Relaxed structures: PtZnGa8

Films of PtZnGa8 with (010) faces were cut to different thicknesses. Each has the bulk's composition, and bare surfaces. Indices refer to the conventional cell of the ordered crystal (C222). The in-plane lattice was held at the bulk's, and all atoms relaxed.

The (010) surface of PtZnGa8 (C222), 5.8 Å film, relaxed in PBE (GPAW):
10
Lattice="5.6772 0 0 0 5.7105 0 0 0 16.2394" pbc="T T F"
Ga 0.944 0.948 6.607
Ga 3.775 1.906 6.618
Ga 1.903 3.805 6.618
Ga 4.733 4.762 6.607
Zn 2.839 0 8.12
Pt 0 2.855 8.12
Ga 4.733 0.948 9.632
Ga 1.903 1.906 9.621
Ga 3.775 3.805 9.621
Ga 0.944 4.762 9.632

The (010) surface of PtZnGa8 (C222), 11.5 Å film, relaxed in PBE (GPAW):
20
Lattice="5.6772 0 0 0 5.7105 0 0 0 22.011" pbc="T T F"
Ga 3.77 1.802 6.642
Ga 1.907 3.908 6.642
Ga 1.045 0.937 6.674
Ga 4.632 4.774 6.674
Pt 0 2.855 8.03
Zn 2.839 0 8.403
Ga 4.754 1.051 9.722
Ga 0.923 4.659 9.722
Ga 1.795 1.939 9.751
Ga 3.882 3.772 9.751
Ga 1.795 0.916 12.26
Ga 4.754 1.804 12.289
Ga 0.923 3.907 12.289
Ga 3.882 4.794 12.26
Zn 2.839 2.855 13.608
Pt 0 0 13.981
Ga 1.045 1.919 15.337
Ga 4.632 3.792 15.337
Ga 3.77 1.053 15.369
Ga 1.907 4.658 15.369

The (010) surface of PtZnGa8 (C222), 17.3 Å film, relaxed in PBE (GPAW):
30
Lattice="5.6772 0 0 0 5.7105 0 0 0 27.7827" pbc="T T F"
Ga 1.042 0.929 6.705
Ga 3.778 1.79 6.658
Ga 1.899 3.921 6.658
Ga 4.635 4.781 6.705
Pt 0 2.855 8.046
Zn 2.839 0 8.445
Ga 4.764 1.059 9.759
Ga 1.794 1.943 9.766
Ga 3.884 3.768 9.766
Ga 0.914 4.652 9.759
Ga 1.789 1.012 12.271
Ga 4.671 1.822 12.325
Ga 1.006 3.888 12.325
Ga 3.889 4.698 12.271
Pt 0 0 13.891
Zn 2.839 2.855 13.891
Ga 3.889 1.012 15.512
Ga 1.006 1.822 15.458
Ga 4.671 3.888 15.458
Ga 1.789 4.698 15.512
Ga 0.914 1.059 18.024
Ga 3.884 1.943 18.017
Ga 1.794 3.768 18.017
Ga 4.764 4.652 18.024
Zn 2.839 0 19.337
Pt 0 2.855 19.736
Ga 4.635 0.929 21.078
Ga 1.899 1.79 21.125
Ga 3.778 3.921 21.125
Ga 1.042 4.781 21.078
